Crystal record: YNaOS (R-3m)

This crystal was modelled from YAgOSe (R-3m) by replacing Se by S, then replacing Ag by Na.

Structure relaxed by r2SCAN in a DFT program. Relaxed separately: the hybrid HSE06, PBEsol and the machine-learned potential SevenNet-l3i5.

Computing times, on virtual CPUs of a shared AMD EPYC server
Method | k-points | One run
r2SCAN | 11×11×11 | 94 s on 1 CPU
PBEsol | 11×11×11 | 67 s on 1 CPU
r2SCAN (second run) | 11×11×11 | 76 s on 1 CPU
HSE06 | 10×10×10 | 36 s on 16 CPUs
SevenNet-l3i5 | n/a | under 1 s on 1 CPU
One run is the wall time to compute the 8-atom cell from scratch, at fixed geometry with those k-points, plus any analysis of its bands, orbitals and charges, which differs between methods.

The formation energy's elemental references include the S8 molecule.

The crystal is trigonal (R-3m). Its primitive cell in extended XYZ format, in Å:
8
Lattice="1.9885 3.4441 0 -1.9885 3.4441 0 0 -2.2961 10.5208" pbc="T T T"
O 0 0 9.682
O 0 4.592 0.838
S 0 0 3.182
S 0 4.592 7.339
Y 0 2.296 1.374
Y 0 2.296 9.147
Na 0 0 6.189
Na 0 4.592 4.331

Y has 4 O at 2.21 to 2.36 and 3 S at 2.92 Å.

At 0 K, r2SCAN finds no imaginary vibration at the zone centre.

Property | r2SCAN | HSE06 | PBEsol | SevenNet-l3i5
Band gap (eV) | 3.53 | 4.04 | 2.84 | n/a
Formation energy (eV/atom) | −2.585 | −2.455 | −2.353 | −2.305
Volume per atom (Å³) | 18.01 | 17.98 | 17.69 | 18.21
Bulk modulus (GPa) | n/a | n/a | 64 | 55
Harmonic-mean electron mass (m_e) | 0.432 | 0.422 | 0.410 | n/a
Harmonic-mean hole mass (m_e) | 2.47 | 1.80 | 2.57 | n/a
Shear modulus (GPa) | n/a | n/a | 37 | 33
Debye temperature from elasticity (K) | n/a | n/a | 396 | 380
Highest TO phonon at Γ (cm⁻¹) | 535 | 541 | 524 | 548

In r2SCAN the gap is nearly direct; the valence edge is mainly S p.